Monoclinic Cu2SiTeS2 from first principles

This crystal was modelled from Cu2GeS3 (Imm2) by replacing Ge by Si, then replacing 33.3% of the S by Te in an ordered pattern.

Method
We optimised the atoms and lattice with plane-wave r2SCAN, keeping the symmetry. For comparison we relaxed it with the hybrid HSE06, PBEsol and the machine-learned potential PET-OMat-S.

Computing times, on virtual CPUs of a shared Intel Xeon server
Method | k-points | One run
r2SCAN | 6×6×5 | 4.1 min on 2 CPUs
PBEsol | 6×6×5 | 5.6 min on 1 CPU
HSE06 | 6×6×5 | 3.1 min on 8 CPUs
PET-OMat-S | n/a | under 1 s on 1 CPU
One run is the wall time to compute the 12-atom cell from scratch, at fixed geometry with those k-points, plus any analysis of its bands, orbitals and charges, which differs between methods.

Spin-orbit coupling is left out of the properties listed below, though the crystal holds Te. The formation energy's elemental references include the S8 molecule.

Structure
{"space_group": "Cc (No. 9)", "abc_angstrom": [6.645, 11.534, 6.639], "angles": [90, 109.47, 90], "sites": [["S", "4a", 0.3891, 0.7426, 0.3649], ["Te", "4a", 0.3783, 0.0825, 0.3656], ["S", "4a", 0.3676, 0.4138, 0.386], ["Cu", "4a", 0.2839, 0.4151, 0.0228], ["Cu", "4a", 0.2238, 0.106, 0.9637], ["Si", "4a", 0.2582, 0.2607, 0.496]]}

Si has 3 S at 2.13 to 2.32 and 1 Te at 2.46 Å.

Properties
Band gap (eV): r2SCAN gives 0.00, HSE06 gives 0.29, PBEsol gives 0.00
Formation energy (eV/atom): r2SCAN gives −0.338, HSE06 gives −0.370, PBEsol gives −0.285, PET-OMat-S gives −0.261
Volume per atom (Å³): r2SCAN gives 19.99, HSE06 gives 20.25, PBEsol gives 19.52, PET-OMat-S gives 20.38
Bulk modulus (GPa): PET-OMat-S gives 67

It has no band gap in r2SCAN.

Stability
At 0 K, r2SCAN finds no imaginary vibration at the zone centre. Its r2SCAN energy of mixing from Cu2SiS3 and Cu2SiTe3 in the Imm2 structure is +71 meV/atom.